Relaxed structures: Ti6CrGa5

Films of Ti6CrGa5 with (001) faces were cut to different thicknesses. Each has the bulk's composition, and bare surfaces. Indices refer to the conventional cell of the ordered crystal (Immm). On the tetragonal axes of the simpler crystal in which Cr and Ga aren't told apart, (001) is of the type {110}. The in-plane lattice was held at the bulk's, and all atoms relaxed.

Ti6CrGa5 (Immm), relaxed in PBEsol:
{"group": "Immm", "cell": {"a": 3.937, "b": 7.536, "c": 12.017}, "sites": [["Cr", "2b", 0, 0.5, 0.5], ["Ga", "2c", 0, 0, 0.5], ["Ga", "4i", 0, 0, 0.168], ["Ga", "4j", 0, 0.5, 0.1595], ["Ti", "4g", 0, 0.2264, 0], ["Ti", "8l", 0, 0.2603, 0.3344]]}

The (001) surface of Ti6CrGa5 (Immm), 6.0 Å film, spin-polarized, relaxed in r2SCAN (doubtful):
12
Lattice="3.9768 0 0 0 7.577 0 0 0 17.0372" pbc="T T F"
Ga 1.988 0 6.442
Ti 0 1.905 6.515
Ti 0 5.672 6.515
Ga 1.988 3.789 6.582
Ga 0 0 8.519
Ti 1.988 1.895 8.519
Cr 0 3.789 8.519
Ti 1.988 5.682 8.519
Ti 0 1.905 10.523
Ga 1.988 3.789 10.456
Ti 0 5.672 10.523
Ga 1.988 0 10.596

The (001) surface of Ti6CrGa5 (Immm), 6.0 Å film, spin-polarized, relaxed in PBEsol:
12
Lattice="3.9379 0 0 0 7.5358 0 0 0 17.0372" pbc="T T F"
Ga 1.969 3.768 6.505
Ga 1.969 0 6.569
Ti 0 1.997 6.655
Ti 0 5.539 6.655
Ga 0 0 8.519
Ti 1.969 1.986 8.519
Cr 0 3.768 8.519
Ti 1.969 5.55 8.519
Ti 0 1.997 10.382
Ti 0 5.539 10.382
Ga 1.969 0 10.469
Ga 1.969 3.768 10.532

The (001) surface of Ti6CrGa5 (Immm), 12.0 Å film, relaxed in r2SCAN:
24
Lattice="3.9768 0 0 0 7.577 0 0 0 23.0452" pbc="T T F"
Ga 1.988 0 6.542
Ga 1.988 3.789 6.498
Ti 0 2.027 6.572
Ti 0 5.55 6.572
Cr 0 3.789 8.412
Ga 0 0 8.473
Ti 1.988 2.005 8.529
Ti 1.988 5.572 8.529
Ga 1.988 0 10.47
Ti 0 1.949 10.512
Ga 1.988 3.789 10.482
Ti 0 5.628 10.512
Ti 1.988 1.839 12.533
Ti 1.988 5.738 12.533
Ga 0 0 12.563
Ga 0 3.789 12.575
Ti 0 1.784 14.517
Ti 0 5.793 14.517
Cr 1.988 0 14.633
Ga 1.988 3.789 14.573
Ga 0 0 16.547
Ti 1.988 1.762 16.474
Ga 0 3.789 16.504
Ti 1.988 5.815 16.474

The (001) surface of Ti6CrGa5 (Immm), 12.0 Å film, relaxed in PBEsol:
24
Lattice="3.9379 0 0 0 7.5358 0 0 0 23.0452" pbc="T T F"
Ga 1.969 3.768 6.513
Ga 1.969 0 6.568
Ti 0 2.009 6.624
Ti 0 5.527 6.624
Cr 0 3.768 8.435
Ga 0 0 8.505
Ti 1.969 2.001 8.545
Ti 1.969 5.535 8.545
Ga 1.969 0 10.472
Ti 0 1.94 10.519
Ga 1.969 3.768 10.501
Ti 0 5.596 10.519
Ga 0 0 12.544
Ti 1.969 1.828 12.526
Ti 1.969 5.708 12.526
Ga 0 3.768 12.573
Ti 0 1.767 14.5
Ga 1.969 3.768 14.541
Ti 0 5.769 14.5
Cr 1.969 0 14.61
Ti 1.969 1.759 16.421
Ti 1.969 5.777 16.421
Ga 0 0 16.533
Ga 0 3.768 16.477

The (001) surface of Ti6CrGa5 (Immm), 18.0 Å film, relaxed in r2SCAN:
36
Lattice="3.9768 0 0 0 7.577 0 0 0 29.0531" pbc="T T F"
Ga 1.988 0 6.532
Ti 0 2.026 6.548
Ga 1.988 3.789 6.462
Ti 0 5.551 6.548
Cr 0 3.789 8.405
Ga 0 0 8.45
Ti 1.988 2.023 8.503
Ti 1.988 5.554 8.503
Ga 1.988 0 10.429
Ti 0 1.953 10.484
Ga 1.988 3.789 10.489
Ti 0 5.624 10.484
Ga 0 0 12.53
Ti 1.988 1.819 12.519
Ti 1.988 5.758 12.519
Ga 0 3.789 12.579
Cr 1.988 0 14.527
Ti 0 1.736 14.527
Ga 1.988 3.789 14.527
Ti 0 5.841 14.527
Ga 0 0 16.523
Ti 1.988 1.819 16.534
Ga 0 3.789 16.474
Ti 1.988 5.758 16.534
Ga 1.988 0 18.624
Ti 0 1.953 18.569
Ga 1.988 3.789 18.564
Ti 0 5.624 18.569
Ga 0 0 20.603
Ti 1.988 2.023 20.55
Cr 0 3.789 20.648
Ti 1.988 5.554 20.55
Ga 1.988 0 22.521
Ti 0 2.026 22.505
Ti 0 5.551 22.505
Ga 1.988 3.789 22.591

The (001) surface of Ti6CrGa5 (Immm), 18.0 Å film, relaxed in PBEsol:
36
Lattice="3.9379 0 0 0 7.5358 0 0 0 29.0531" pbc="T T F"
Ga 1.969 3.768 6.502
Ga 1.969 0 6.58
Ti 0 2.008 6.626
Ti 0 5.527 6.626
Cr 0 3.768 8.449
Ga 0 0 8.506
Ti 1.969 2.017 8.544
Ti 1.969 5.519 8.544
Ga 1.969 0 10.456
Ti 0 1.943 10.513
Ga 1.969 3.768 10.529
Ti 0 5.592 10.513
Ga 0 0 12.534
Ti 1.969 1.808 12.535
Ti 1.969 5.727 12.535
Ga 0 3.768 12.597
Cr 1.969 0 14.527
Ti 0 1.722 14.527
Ga 1.969 3.768 14.527
Ti 0 5.814 14.527
Ga 0 0 16.519
Ti 1.969 1.808 16.518
Ga 0 3.768 16.456
Ti 1.969 5.727 16.518
Ti 0 1.943 18.54
Ga 1.969 3.768 18.524
Ti 0 5.592 18.54
Ga 1.969 0 18.597
Ga 0 0 20.547
Ti 1.969 2.017 20.509
Ti 1.969 5.519 20.509
Cr 0 3.768 20.604
Ti 0 2.008 22.427
Ti 0 5.527 22.427
Ga 1.969 0 22.473
Ga 1.969 3.768 22.551
